Relaxed structures: Mo4S3Se2Te3

One point defect at a time was put into Mo4S3Se2Te3: Mo vacancy (next to 2 S, 2 Se and 2 Te); Mo vacancy (next to 1 S, 2 Se and 3 Te). The perfect cell has 24 atoms. Its lattice was held, and the atoms relaxed.

Mo4S3Se2Te3 (Cm), relaxed in rev-vdW-DF2 (VASP):
{"group": "Cm", "cell": {"a": 26.961, "b": 3.337, "c": 5.764, "beta": 101.32}, "sites": [["Mo", "2a", 0.1303, 0, 0.7819], ["Mo", "2a", 0.1304, 0.5, 0.2888], ["Mo", "2a", 0.3756, 0.5, 0.2092], ["Mo", "2a", 0.3758, 0, 0.7318], ["S", "2a", 0.1861, 0, 0.5037], ["S", "2a", 0.3177, 0, 0.0009], ["S", "2a", 0.4339, 0, 0.1089], ["Se", "2a", 0.193, 0.5, 0.0083], ["Se", "2a", 0.4371, 0.5, 0.6087], ["Te", "2a", 0.0571, 0, 0.3835], ["Te", "2a", 0.0586, 0.5, 0.8869], ["Te", "2a", 0.3041, 0.5, 0.4874]]}

Mo4S3Se2Te3 (Cm), relaxed in LDA (CP2K):
{"group": "Cm", "cell": {"a": 26.487, "b": 3.306, "c": 5.71, "beta": 101.27}, "sites": [["Mo", "2a", 0.1306, 0, 0.7811], ["Mo", "2a", 0.1308, 0.5, 0.2883], ["Mo", "2a", 0.3756, 0.5, 0.2097], ["Mo", "2a", 0.3757, 0, 0.7331], ["S", "2a", 0.1866, 0, 0.5024], ["S", "2a", 0.3174, 0, 0.0022], ["S", "2a", 0.4342, 0, 0.1092], ["Se", "2a", 0.1936, 0.5, 0.0073], ["Se", "2a", 0.4372, 0.5, 0.6093], ["Te", "2a", 0.0565, 0, 0.3828], ["Te", "2a", 0.0581, 0.5, 0.8864], ["Te", "2a", 0.3032, 0.5, 0.4882]]}

A neutral Mo vacancy (next to 2 S, 2 Se and 2 Te) in Mo4S3Se2Te3 (Cm), 24-atom cell, relaxed in rev-vdW-DF2 (VASP):
23
Lattice="-1.1419 -3.3374 5.6495 1.1419 -3.3374 -5.6495 13.4807 1.6687 0.0262" pbc="T T T"
Mo 11.107 -1.583 -4.52
Te 2.203 -3.344 -3.447
Te 8.782 -1.44 -3.047
S 5.551 -3.339 -2.775
Se 12.058 -1.803 -2.137
Mo 10.548 0.001 -1.482
Mo 3.729 -3.338 -1.199
Te 1.668 -5.003 -0.608
Te 1.656 -1.672 -0.618
S 8.885 -3.337 -0.255
S 8.651 0 0.03
Se 5.155 -5.008 0.085
Se 5.159 -1.669 0.08
S 11.617 0.001 0.681
S 11.725 -3.337 0.906
Mo 9.967 -1.754 1.13
Mo 3.142 -5.007 1.667
Mo 3.148 -1.669 1.659
Te 1.059 -3.332 2.204
Te 7.64 -1.898 2.601
S 4.388 -3.337 2.887
Se 10.917 -1.532 3.513
Mo 2.575 -3.338 4.458

A neutral Mo vacancy (next to 2 S, 2 Se and 2 Te) in Mo4S3Se2Te3 (Cm), 24-atom cell, relaxed in LDA (CP2K):
23
Lattice="-1.1245 -3.3059 5.5984 1.1245 -3.3059 -5.5984 13.2435 1.653 0.0194" pbc="T T T"
Mo 10.917 -1.581 -4.487
Te 2.147 -3.312 -3.414
Te 8.61 -1.449 -3.018
S 5.466 -3.307 -2.754
Se 11.847 -1.806 -2.126
Mo 10.357 0 -1.474
Mo 3.675 -3.306 -1.187
Te 1.627 -4.955 -0.6
Te 1.614 -1.656 -0.611
S 8.715 -3.306 -0.246
S 8.492 -0.001 0.015
Se 5.08 -4.961 0.084
Se 5.084 -1.651 0.078
S 11.433 0 0.652
S 11.528 -3.307 0.882
Mo 9.794 -1.726 1.112
Mo 3.101 -1.653 1.646
Mo 3.095 -4.958 1.655
Te 1.02 -3.3 2.186
Te 7.486 -1.856 2.58
S 4.32 -3.305 2.858
Se 10.723 -1.499 3.474
Mo 2.537 -3.306 4.418

A neutral Mo vacancy (next to 1 S, 2 Se and 3 Te) in Mo4S3Se2Te3 (Cm), 24-atom cell, relaxed in rev-vdW-DF2 (VASP):
23
Lattice="-1.1419 -3.3374 5.6495 1.1419 -3.3374 -5.6495 13.4807 1.6687 0.0262" pbc="T T T"
Mo 10.996 -1.671 -4.398
Te 2.115 -3.338 -4.015
Te 8.752 -1.679 -2.824
S 5.183 -3.337 -2.556
Se 12.207 -1.667 -2.141
Mo 10.418 -3.337 -1.441
Mo 10.409 0 -1.448
Te 1.9 -4.877 -0.794
Te 1.899 -1.797 -0.792
Se 5.246 -5.098 0.147
S 8.54 -3.338 0.072
Se 5.247 -1.576 0.148
S 8.537 0 0.068
S 11.537 -3.33 0.695
S 11.535 -0.007 0.686
Mo 9.848 -1.667 1.257
Mo 3.289 -5.075 1.62
Mo 3.289 -1.6 1.622
Te 1.199 -3.338 2.104
S 4.485 -3.338 2.818
Te 7.606 -1.659 2.83
Se 11.072 -1.67 3.514
Mo 2.699 -3.338 4.367

A neutral Mo vacancy (next to 1 S, 2 Se and 3 Te) in Mo4S3Se2Te3 (Cm), 24-atom cell, relaxed in LDA (CP2K):
23
Lattice="-1.1245 -3.3059 5.5984 1.1245 -3.3059 -5.5984 13.2435 1.653 0.0194" pbc="T T T"
Mo 10.804 -1.655 -4.363
Te 2.053 -3.307 -3.979
Te 8.576 -1.663 -2.801
S 5.108 -3.306 -2.532
Se 11.997 -1.651 -2.127
Mo 10.234 -3.306 -1.429
Mo 10.225 0 -1.435
Te 1.862 -4.826 -0.79
Te 1.862 -1.784 -0.788
Se 5.174 -5.052 0.138
S 8.382 -3.306 0.071
Se 5.173 -1.559 0.139
S 8.377 0.001 0.067
S 11.344 -3.299 0.683
S 11.342 -0.007 0.673
Mo 9.673 -1.651 1.241
Mo 3.237 -5.028 1.607
Mo 3.238 -1.585 1.608
Te 1.162 -3.307 2.084
S 4.418 -3.307 2.781
Te 7.447 -1.644 2.801
Se 10.88 -1.655 3.476
Mo 2.661 -3.305 4.324
